Relaxed structures: Cs2MgBr2Cl2

In Cs2MgBr2Cl2, every Cs atom was replaced by Na, K, Rb or Tl. Each began in the structure of Cs2MgBr2Cl2, and the atoms and the lattice relaxed within its symmetry.

Cs2MgBr2Cl2 (I4/mmm), relaxed in r2SCAN+SOC (our DFT code):
{"group": "I4/mmm", "cell": {"a": 5.17, "c": 17.67}, "sites": [["Br", "4e", 0, 0, 0.1511], ["Cl", "4c", 0, 0.5, 0], ["Cs", "4e", 0, 0, 0.3605], ["Mg", "2a", 0, 0, 0]]}

Cs2MgBr2Cl2 (I4/mmm), relaxed in LDA (SIESTA):
{"group": "I4/mmm", "cell": {"a": 4.997, "c": 16.929}, "sites": [["Br", "4e", 0, 0, 0.1553], ["Cl", "4c", 0, 0.5, 0], ["Cs", "4e", 0, 0, 0.3604], ["Mg", "2a", 0, 0, 0]]}

Na2MgBr2Cl2 (I4/mmm), unstable to distortion according to a learned potential, relaxed in PBEsol (our DFT code):
{"group": "I4/mmm", "cell": {"a": 4.856, "c": 15.25}, "sites": [["Br", "4e", 0, 0, 0.1729], ["Cl", "4c", 0, 0.5, 0], ["Mg", "2a", 0, 0, 0], ["Na", "4e", 0, 0, 0.3612]]}

Na2MgBr2Cl2 (I4/mmm), unstable to distortion according to a learned potential, relaxed in r2SCAN (our DFT code):
{"group": "I4/mmm", "cell": {"a": 4.871, "c": 15.37}, "sites": [["Br", "4e", 0, 0, 0.1729], ["Cl", "4c", 0, 0.5, 0], ["Mg", "2a", 0, 0, 0], ["Na", "4e", 0, 0, 0.3606]]}

Na2MgBr2Cl2 (I4/mmm), unstable to distortion according to a learned potential, relaxed in r2SCAN+SOC (our DFT code):
{"group": "I4/mmm", "cell": {"a": 4.871, "c": 15.371}, "sites": [["Br", "4e", 0, 0, 0.1729], ["Cl", "4c", 0, 0.5, 0], ["Mg", "2a", 0, 0, 0], ["Na", "4e", 0, 0, 0.3606]]}

Na2MgBr2Cl2 (I4/mmm), unstable to distortion according to a learned potential, relaxed in LDA (SIESTA):
{"group": "I4/mmm", "cell": {"a": 4.777, "c": 14.83}, "sites": [["Br", "4e", 0, 0, 0.1754], ["Cl", "4c", 0, 0.5, 0], ["Mg", "2a", 0, 0, 0], ["Na", "4e", 0, 0, 0.3643]]}

K2MgBr2Cl2 (I4/mmm), relaxed in r2SCAN+SOC (our DFT code):
{"group": "I4/mmm", "cell": {"a": 4.951, "c": 16.519}, "sites": [["Br", "4e", 0, 0, 0.1626], ["Cl", "4c", 0, 0.5, 0], ["K", "4e", 0, 0, 0.362], ["Mg", "2a", 0, 0, 0]]}

K2MgBr2Cl2 (I4/mmm), relaxed in LDA (SIESTA):
{"group": "I4/mmm", "cell": {"a": 4.833, "c": 15.848}, "sites": [["Br", "4e", 0, 0, 0.1657], ["Cl", "4c", 0, 0.5, 0], ["K", "4e", 0, 0, 0.3637], ["Mg", "2a", 0, 0, 0]]}

Rb2MgBr2Cl2 (I4/mmm), relaxed in HSE06 (our DFT code):
{"group": "I4/mmm", "cell": {"a": 5.059, "c": 17.159}, "sites": [["Br", "4e", 0, 0, 0.1563], ["Cl", "4c", 0, 0.5, 0], ["Mg", "2a", 0, 0, 0], ["Rb", "4e", 0, 0, 0.3614]]}

Rb2MgBr2Cl2 (I4/mmm), relaxed in r2SCAN+SOC (our DFT code):
{"group": "I4/mmm", "cell": {"a": 5.031, "c": 17.033}, "sites": [["Br", "4e", 0, 0, 0.1578], ["Cl", "4c", 0, 0.5, 0], ["Mg", "2a", 0, 0, 0], ["Rb", "4e", 0, 0, 0.3615]]}

Rb2MgBr2Cl2 (I4/mmm), relaxed in LDA (SIESTA):
{"group": "I4/mmm", "cell": {"a": 4.893, "c": 16.359}, "sites": [["Br", "4e", 0, 0, 0.161], ["Cl", "4c", 0, 0.5, 0], ["Mg", "2a", 0, 0, 0], ["Rb", "4e", 0, 0, 0.3622]]}

Tl2MgBr2Cl2 (I4/mmm), relaxed in PBEsol (our DFT code):
{"group": "I4/mmm", "cell": {"a": 4.897, "c": 16.514}, "sites": [["Br", "4e", 0, 0, 0.1625], ["Cl", "4c", 0, 0.5, 0], ["Mg", "2a", 0, 0, 0], ["Tl", "4e", 0, 0, 0.3592]]}

Tl2MgBr2Cl2 (I4/mmm), relaxed in r2SCAN (our DFT code):
{"group": "I4/mmm", "cell": {"a": 4.949, "c": 16.805}, "sites": [["Br", "4e", 0, 0, 0.161], ["Cl", "4c", 0, 0.5, 0], ["Mg", "2a", 0, 0, 0], ["Tl", "4e", 0, 0, 0.3589]]}

Tl2MgBr2Cl2 (I4/mmm), relaxed in r2SCAN+SOC (our DFT code):
{"group": "I4/mmm", "cell": {"a": 4.941, "c": 16.787}, "sites": [["Br", "4e", 0, 0, 0.1615], ["Cl", "4c", 0, 0.5, 0], ["Mg", "2a", 0, 0, 0], ["Tl", "4e", 0, 0, 0.3585]]}

Tl2MgBr2Cl2 (I4/mmm), relaxed in LDA (SIESTA):
{"group": "I4/mmm", "cell": {"a": 4.814, "c": 16.132}, "sites": [["Br", "4e", 0, 0, 0.1644], ["Cl", "4c", 0, 0.5, 0], ["Mg", "2a", 0, 0, 0], ["Tl", "4e", 0, 0, 0.3609]]}

Rb2MgBr2Cl2 (I4/mmm), held on the lattice of Cs2MgBr2Cl2, relaxed in HSE06 (our DFT code):
{"group": "I4/mmm", "cell": {"a": 5.192, "c": 17.795}, "sites": [["Br", "4e", 0, 0, 0.1502], ["Cl", "4c", 0, 0.5, 0], ["Mg", "2a", 0, 0, 0], ["Rb", "4e", 0, 0, 0.3664]]}

Rb2MgBr2Cl2 (I4/mmm), held on the lattice of Cs2MgBr2Cl2, relaxed in PBEsol (our DFT code):
{"group": "I4/mmm", "cell": {"a": 5.113, "c": 17.422}, "sites": [["Br", "4e", 0, 0, 0.153], ["Cl", "4c", 0, 0.5, 0], ["Mg", "2a", 0, 0, 0], ["Rb", "4e", 0, 0, 0.3653]]}

Rb2MgBr2Cl2 (I4/mmm), held on the lattice of Cs2MgBr2Cl2, relaxed in r2SCAN (our DFT code):
{"group": "I4/mmm", "cell": {"a": 5.17, "c": 17.674}, "sites": [["Br", "4e", 0, 0, 0.152], ["Cl", "4c", 0, 0.5, 0], ["Mg", "2a", 0, 0, 0], ["Rb", "4e", 0, 0, 0.3655]]}

Rb2MgBr2Cl2 (I4/mmm), held on the lattice of Cs2MgBr2Cl2, relaxed in r2SCAN+SOC (our DFT code):
{"group": "I4/mmm", "cell": {"a": 5.171, "c": 17.67}, "sites": [["Br", "4e", 0, 0, 0.152], ["Cl", "4c", 0, 0.5, 0], ["Mg", "2a", 0, 0, 0], ["Rb", "4e", 0, 0, 0.3655]]}

Rb2MgBr2Cl2 (I4/mmm), held on the lattice of Cs2MgBr2Cl2, relaxed in LDA (SIESTA):
{"group": "I4/mmm", "cell": {"a": 4.997, "c": 16.927}, "sites": [["Br", "4e", 0, 0, 0.1571], ["Cl", "4c", 0, 0.5, 0], ["Mg", "2a", 0, 0, 0], ["Rb", "4e", 0, 0, 0.3627]]}
